Relaxed structures: Sn5S2SeTe2

Hydrostatic pressure was applied to Sn5S2SeTe2. The atoms and the lattice relaxed at each pressure.

Sn5S2SeTe2 (R-3m), relaxed in TM (VASP):
{"group": "R-3m", "cell": {"a": 4.262, "c": 51.479}, "sites": [["S", "6c", 0, 0, 0.1964], ["Se", "3a", 0, 0, 0], ["Sn", "3b", 0, 0, 0.5], ["Sn", "6c", 0, 0, 0.1074], ["Sn", "6c", 0, 0, 0.3002], ["Te", "6c", 0, 0, 0.4036]]}

Sn5S2SeTe2 (R-3m), at 2 GPa, relaxed in r2SCAN (VASP):
{"group": "R-3m", "cell": {"a": 4.255, "c": 51.652}, "sites": [["S", "6c", 0, 0, 0.1967], ["Se", "3a", 0, 0, 0], ["Sn", "3b", 0, 0, 0.5], ["Sn", "6c", 0, 0, 0.1068], ["Sn", "6c", 0, 0, 0.3007], ["Te", "6c", 0, 0, 0.403]]}

Sn5S2SeTe2 (R-3m), at 2 GPa, relaxed in PBEsol (VASP):
{"group": "R-3m", "cell": {"a": 4.206, "c": 51.012}, "sites": [["S", "6c", 0, 0, 0.1966], ["Se", "3a", 0, 0, 0], ["Sn", "3b", 0, 0, 0.5], ["Sn", "6c", 0, 0, 0.1072], ["Sn", "6c", 0, 0, 0.3007], ["Te", "6c", 0, 0, 0.4032]]}

Sn5S2SeTe2 (R-3m), at 2 GPa, relaxed in TM (VASP):
{"group": "R-3m", "cell": {"a": 4.214, "c": 50.847}, "sites": [["S", "6c", 0, 0, 0.1964], ["Se", "3a", 0, 0, 0], ["Sn", "3b", 0, 0, 0.5], ["Sn", "6c", 0, 0, 0.1075], ["Sn", "6c", 0, 0, 0.3002], ["Te", "6c", 0, 0, 0.4037]]}

Sn5S2SeTe2 (R-3m), at 4 GPa, relaxed in r2SCAN (VASP):
{"group": "R-3m", "cell": {"a": 4.213, "c": 51.022}, "sites": [["S", "6c", 0, 0, 0.1966], ["Se", "3a", 0, 0, 0], ["Sn", "3b", 0, 0, 0.5], ["Sn", "6c", 0, 0, 0.1069], ["Sn", "6c", 0, 0, 0.3007], ["Te", "6c", 0, 0, 0.4031]]}

Sn5S2SeTe2 (R-3m), at 4 GPa, relaxed in PBEsol (VASP):
{"group": "R-3m", "cell": {"a": 4.17, "c": 50.299}, "sites": [["S", "6c", 0, 0, 0.1965], ["Se", "3a", 0, 0, 0], ["Sn", "3b", 0, 0, 0.5], ["Sn", "6c", 0, 0, 0.1074], ["Sn", "6c", 0, 0, 0.3007], ["Te", "6c", 0, 0, 0.4033]]}

Sn5S2SeTe2 (R-3m), at 6 GPa, relaxed in r2SCAN (VASP):
{"group": "R-3m", "cell": {"a": 4.178, "c": 50.449}, "sites": [["S", "6c", 0, 0, 0.1965], ["Se", "3a", 0, 0, 0], ["Sn", "3b", 0, 0, 0.5], ["Sn", "6c", 0, 0, 0.1071], ["Sn", "6c", 0, 0, 0.3007], ["Te", "6c", 0, 0, 0.4032]]}

Sn5S2SeTe2 (R-3m), at 6 GPa, relaxed in PBEsol (VASP):
{"group": "R-3m", "cell": {"a": 4.138, "c": 49.72}, "sites": [["S", "6c", 0, 0, 0.1964], ["Se", "3a", 0, 0, 0], ["Sn", "3b", 0, 0, 0.5], ["Sn", "6c", 0, 0, 0.1075], ["Sn", "6c", 0, 0, 0.3007], ["Te", "6c", 0, 0, 0.4034]]}

Sn5S2SeTe2 (R-3m), at 8 GPa, relaxed in r2SCAN (VASP):
{"group": "R-3m", "cell": {"a": 4.147, "c": 49.891}, "sites": [["S", "6c", 0, 0, 0.1964], ["Se", "3a", 0, 0, 0], ["Sn", "3b", 0, 0, 0.5], ["Sn", "6c", 0, 0, 0.1072], ["Sn", "6c", 0, 0, 0.3007], ["Te", "6c", 0, 0, 0.4033]]}

Sn5S2SeTe2 (R-3m), at 8 GPa, relaxed in PBEsol (VASP):
{"group": "R-3m", "cell": {"a": 4.11, "c": 49.193}, "sites": [["S", "6c", 0, 0, 0.1963], ["Se", "3a", 0, 0, 0], ["Sn", "3b", 0, 0, 0.5], ["Sn", "6c", 0, 0, 0.1077], ["Sn", "6c", 0, 0, 0.3007], ["Te", "6c", 0, 0, 0.4035]]}
